Relaxed structures: In16P2CAs13

A second C atom was put on As sites at different distances from the first, in C-doped In8PAs7. All runs used one cell of 32 atoms, in which the atoms and the lattice relaxed.

In16P2CAs13 (Amm2), relaxed in r2SCAN:
{"group": "Amm2", "cell": {"a": 8.467, "b": 8.492, "c": 24.192}, "sites": [["As", "2a", 0, 0, 0.2542], ["As", "2a", 0, 0, 0.7465], ["As", "2b", 0.5, 0, 0.2498], ["As", "2b", 0.5, 0, 0.503], ["As", "2b", 0.5, 0, 0.7499], ["As", "8f", 0.2517, 0.2421, 0.8789], ["As", "8f", 0.2542, 0.2454, 0.1213], ["C", "2b", 0.5, 0, 0.0001], ["In", "4c", 0.245, 0, 0.1872], ["In", "4c", 0.2488, 0, 0.439], ["In", "4c", 0.2552, 0, 0.6831], ["In", "4c", 0.2798, 0, 0.9489], ["In", "4d", 0, 0.2411, 0.8152], ["In", "4d", 0, 0.246, 0.0586], ["In", "4e", 0.5, 0.2149, 0.0529], ["In", "4e", 0.5, 0.2489, 0.3142], ["P", "2a", 0, 0, 0.5001], ["P", "2a", 0, 0, 0.9976]]}

In16P2CAs13 (Amm2), relaxed in PBEsol:
{"group": "Amm2", "cell": {"a": 8.431, "b": 8.458, "c": 24.086}, "sites": [["As", "2a", 0, 0, 0.2545], ["As", "2a", 0, 0, 0.7462], ["As", "2b", 0.5, 0, 0.2497], ["As", "2b", 0.5, 0, 0.5034], ["As", "2b", 0.5, 0, 0.75], ["As", "8f", 0.2516, 0.2416, 0.8791], ["As", "8f", 0.2545, 0.2453, 0.1211], ["C", "2b", 0.5, 0, 0.0001], ["In", "4c", 0.2445, 0, 0.1871], ["In", "4c", 0.2487, 0, 0.4391], ["In", "4c", 0.2556, 0, 0.6829], ["In", "4c", 0.2801, 0, 0.9491], ["In", "4d", 0, 0.2406, 0.8152], ["In", "4d", 0, 0.2459, 0.0585], ["In", "4e", 0.5, 0.2144, 0.0528], ["In", "4e", 0.5, 0.2485, 0.3143], ["P", "2a", 0, 0, 0.5001], ["P", "2a", 0, 0, 0.9973]]}

In8PCAs6 (P1), close pair, relaxed in r2SCAN:
32
Lattice="8.4015 -0.0133 -0.0109 0.0132 -8.4109 0.0121 -4.1852 0.0239 -11.8905" pbc="T T T"
In -2.408 -4.258 -10.746
In -2.102 -8.366 -10.577
In 2.387 -4.179 -10.634
In 2.149 -0.028 -10.491
As -2.123 -2.14 -9.103
As -2.121 -6.258 -9.024
As 2.161 -6.268 -9.003
As 2.153 -2.139 -8.924
In 0.02 -6.259 -7.51
In -0.056 -2.13 -7.476
In 4.227 -6.346 -7.41
In 4.297 -2.06 -7.389
As -0.057 -8.372 -5.943
As -0.053 -4.218 -5.881
As 4.301 -4.22 -5.878
As 4.316 -8.385 -5.771
In 2.066 -8.375 -4.399
In 2.13 -4.237 -4.418
In 6.321 -4.489 -4.163
In 6.423 -8.09 -4.11
As 6.369 -2.102 -2.969
As 2.034 -2.11 -2.89
As 2.078 -6.293 -2.813
C 6.377 -6.268 -2.849
In 4.5 -6.321 -1.653
In 4.237 -2.088 -1.46
In -0.266 -6.066 -1.43
In -0.049 -2.344 -1.23
P -0.027 -8.387 -0.114
P 4.253 -8.364 -0.058
C 8.333 -4.264 -0.092
As 4.212 -4.259 -0.002

In8PCAs6 (P1), close pair, relaxed in PBEsol:
32
Lattice="8.3623 -0.0137 -0.0111 0.0136 -8.3732 0.0129 -4.1654 0.0252 -11.8347" pbc="T T T"
As 0.021 -4.217 -11.83
In -2.406 -4.242 -10.699
In 2.376 -4.157 -10.587
In -2.092 -8.327 -10.532
In 2.143 -0.032 -10.446
As -2.112 -2.134 -9.071
As -2.112 -6.227 -8.983
As 2.154 -6.238 -8.966
As 2.145 -2.132 -8.88
In 0.023 -6.226 -7.477
In 4.207 -6.324 -7.372
In -0.059 -2.122 -7.442
In 4.284 -2.047 -7.355
As -0.063 -8.332 -5.918
As 4.288 -4.201 -5.851
As -0.055 -4.197 -5.846
As 4.304 -8.35 -5.732
In 2.054 -8.333 -4.38
In 2.125 -4.222 -4.395
In 6.399 -8.044 -4.083
In 6.291 -4.472 -4.137
As 6.343 -2.089 -2.963
As 2.02 -2.099 -2.876
As 2.068 -6.266 -2.785
C 6.35 -6.238 -2.829
In 4.483 -6.293 -1.644
In 4.219 -2.08 -1.453
In -0.269 -6.034 -1.42
In -0.052 -2.336 -1.221
P -0.025 -8.347 -0.125
P 4.235 -8.324 -0.058
C 8.29 -4.247 -0.095

In8PCAs6 (Amm2), middle pair, relaxed in r2SCAN:
{"group": "Amm2", "cell": {"a": 8.38, "b": 8.383, "c": 23.932}, "sites": [["As", "2a", 0, 0, 0.2506], ["As", "2a", 0, 0, 0.7461], ["As", "2b", 0.5, 0, 0.503], ["As", "2b", 0.5, 0, 0.7527], ["As", "8f", 0.2577, 0.2369, 0.124], ["As", "8f", 0.2588, 0.2464, 0.8759], ["C", "2b", 0.5, 0, 0.2506], ["C", "2b", 0.5, 0, 0.9988], ["In", "4c", 0.2443, 0, 0.4395], ["In", "4c", 0.2599, 0, 0.6827], ["In", "4c", 0.2823, 0, 0.1976], ["In", "4c", 0.2824, 0, 0.9457], ["In", "4d", 0, 0.2386, 0.0614], ["In", "4d", 0, 0.2459, 0.815], ["In", "4e", 0.5, 0.2146, 0.305], ["In", "4e", 0.5, 0.2147, 0.053], ["P", "2a", 0, 0, 0.5039], ["P", "2a", 0, 0, 0.9949]]}

In8PCAs6 (Amm2), middle pair, relaxed in PBEsol:
{"group": "Amm2", "cell": {"a": 8.34, "b": 8.343, "c": 23.829}, "sites": [["As", "2a", 0, 0, 0.2505], ["As", "2a", 0, 0, 0.7459], ["As", "2b", 0.5, 0, 0.5032], ["As", "2b", 0.5, 0, 0.7532], ["As", "8f", 0.258, 0.2364, 0.124], ["As", "8f", 0.2592, 0.246, 0.8759], ["C", "2b", 0.5, 0, 0.2506], ["C", "2b", 0.5, 0, 0.9988], ["In", "4c", 0.2438, 0, 0.4396], ["In", "4c", 0.2606, 0, 0.6825], ["In", "4c", 0.2826, 0, 0.9459], ["In", "4c", 0.2827, 0, 0.1978], ["In", "4d", 0, 0.238, 0.0612], ["In", "4d", 0, 0.2458, 0.8151], ["In", "4e", 0.5, 0.2139, 0.3049], ["In", "4e", 0.5, 0.2144, 0.0528], ["P", "2a", 0, 0, 0.5042], ["P", "2a", 0, 0, 0.9944]]}

In8PCAs6 (Amm2), far pair, relaxed in r2SCAN:
{"group": "Amm2", "cell": {"a": 8.379, "b": 8.385, "c": 23.925}, "sites": [["As", "2a", 0, 0, 0.256], ["As", "2b", 0.5, 0, 0.2502], ["As", "2b", 0.5, 0, 0.4988], ["As", "2b", 0.5, 0, 0.7469], ["As", "8f", 0.2437, 0.2368, 0.8762], ["As", "8f", 0.2525, 0.2449, 0.6241], ["C", "2a", 0, 0, 0.7478], ["C", "2b", 0.5, 0, 0.0028], ["In", "4c", 0.218, 0, 0.6943], ["In", "4c", 0.2421, 0, 0.1864], ["In", "4c", 0.2429, 0, 0.4353], ["In", "4c", 0.2812, 0, 0.9494], ["In", "4d", 0, 0.2097, 0.8049], ["In", "4d", 0, 0.2462, 0.0598], ["In", "4e", 0.5, 0.2213, 0.0548], ["In", "4e", 0.5, 0.2459, 0.8145], ["P", "2a", 0, 0, 0.4997], ["P", "2a", 0, 0, 0.9981]]}

In8PCAs6 (Amm2), far pair, relaxed in PBEsol:
{"group": "Amm2", "cell": {"a": 8.34, "b": 8.343, "c": 23.824}, "sites": [["As", "2a", 0, 0, 0.2565], ["As", "2b", 0.5, 0, 0.25], ["As", "2b", 0.5, 0, 0.4988], ["As", "2b", 0.5, 0, 0.7466], ["As", "8f", 0.243, 0.2362, 0.8763], ["As", "8f", 0.253, 0.2442, 0.624], ["C", "2a", 0, 0, 0.7476], ["C", "2b", 0.5, 0, 0.0029], ["In", "4c", 0.2176, 0, 0.6944], ["In", "4c", 0.2413, 0, 0.1864], ["In", "4c", 0.2425, 0, 0.4352], ["In", "4c", 0.2816, 0, 0.9496], ["In", "4d", 0, 0.209, 0.8047], ["In", "4d", 0, 0.2457, 0.0597], ["In", "4e", 0.5, 0.221, 0.0547], ["In", "4e", 0.5, 0.2459, 0.8146], ["P", "2a", 0, 0, 0.4998], ["P", "2a", 0, 0, 0.9977]]}
